Relaxed structures: Ge3Si

A uniaxial stress strained Ge3Si along [0001]. Positive strain is tensile. The atoms and the rest of the lattice relaxed, so that the only stress is the imposed one.

Ge3Si (P-6m2), relaxed in LDA (VASP):
{"group": "P-6m2", "cell": {"a": 3.939, "c": 12.983}, "sites": [["Ge", "2g", 0, 0, 0.0945], ["Ge", "2h", "1/3", "2/3", 0.1593], ["Ge", "2h", "1/3", "2/3", 0.3485], ["Si", "2g", 0, 0, 0.4093]]}

Ge3Si (P-6m2), -2% uniaxial strain along [0001], relaxed in r2SCAN (VASP):
{"group": "P-6m2", "cell": {"a": 3.96, "c": 12.785}, "sites": [["Ge", "2g", 0, 0, 0.0951], ["Ge", "2h", "1/3", "2/3", 0.1585], ["Ge", "2h", "1/3", "2/3", 0.349], ["Si", "2g", 0, 0, 0.4085]]}

Ge3Si (P-6m2), -2% uniaxial strain along [0001], relaxed in LDA (VASP):
{"group": "P-6m2", "cell": {"a": 3.953, "c": 12.723}, "sites": [["Ge", "2g", 0, 0, 0.0953], ["Ge", "2h", "1/3", "2/3", 0.1586], ["Ge", "2h", "1/3", "2/3", 0.3494], ["Si", "2g", 0, 0, 0.4084]]}

Ge3Si (P-6m2), -1% uniaxial strain along [0001], relaxed in r2SCAN (VASP):
{"group": "P-6m2", "cell": {"a": 3.955, "c": 12.915}, "sites": [["Ge", "2g", 0, 0, 0.0947], ["Ge", "2h", "1/3", "2/3", 0.1588], ["Ge", "2h", "1/3", "2/3", 0.3486], ["Si", "2g", 0, 0, 0.4089]]}

Ge3Si (P-6m2), -1% uniaxial strain along [0001], relaxed in LDA (VASP):
{"group": "P-6m2", "cell": {"a": 3.946, "c": 12.853}, "sites": [["Ge", "2g", 0, 0, 0.0948], ["Ge", "2h", "1/3", "2/3", 0.1589], ["Ge", "2h", "1/3", "2/3", 0.3489], ["Si", "2g", 0, 0, 0.4089]]}

Ge3Si (P-6m2), +1% uniaxial strain along [0001], relaxed in r2SCAN (VASP):
{"group": "P-6m2", "cell": {"a": 3.946, "c": 13.176}, "sites": [["Ge", "2g", 0, 0, 0.0941], ["Ge", "2h", "1/3", "2/3", 0.1595], ["Ge", "2h", "1/3", "2/3", 0.348], ["Si", "2g", 0, 0, 0.4096]]}

Ge3Si (P-6m2), +1% uniaxial strain along [0001], relaxed in LDA (VASP):
{"group": "P-6m2", "cell": {"a": 3.933, "c": 13.112}, "sites": [["Ge", "2g", 0, 0, 0.0941], ["Ge", "2h", "1/3", "2/3", 0.1597], ["Ge", "2h", "1/3", "2/3", 0.3482], ["Si", "2g", 0, 0, 0.4097]]}

Ge3Si (P-6m2), +2% uniaxial strain along [0001], relaxed in r2SCAN (VASP):
{"group": "P-6m2", "cell": {"a": 3.942, "c": 13.307}, "sites": [["Ge", "2g", 0, 0, 0.0939], ["Ge", "2h", "1/3", "2/3", 0.1598], ["Ge", "2h", "1/3", "2/3", 0.3478], ["Si", "2g", 0, 0, 0.41]]}

Ge3Si (P-6m2), +2% uniaxial strain along [0001], relaxed in LDA (VASP):
{"group": "P-6m2", "cell": {"a": 3.927, "c": 13.242}, "sites": [["Ge", "2g", 0, 0, 0.0938], ["Ge", "2h", "1/3", "2/3", 0.1601], ["Ge", "2h", "1/3", "2/3", 0.348], ["Si", "2g", 0, 0, 0.4101]]}

Ge3Si (P-6m2), +2% uniaxial strain along [0001], other dimensions held, relaxed in r2SCAN (VASP):
{"group": "P-6m2", "cell": {"a": 3.95, "c": 13.307}, "sites": [["Ge", "2g", 0, 0, 0.094], ["Ge", "2h", "1/3", "2/3", 0.1597], ["Ge", "2h", "1/3", "2/3", 0.3479], ["Si", "2g", 0, 0, 0.4099]]}

Ge3Si (P-6m2), +2% uniaxial strain along [0001], other dimensions held, relaxed in LDA (VASP):
{"group": "P-6m2", "cell": {"a": 3.939, "c": 13.242}, "sites": [["Ge", "2g", 0, 0, 0.0939], ["Ge", "2h", "1/3", "2/3", 0.1599], ["Ge", "2h", "1/3", "2/3", 0.3481], ["Si", "2g", 0, 0, 0.41]]}
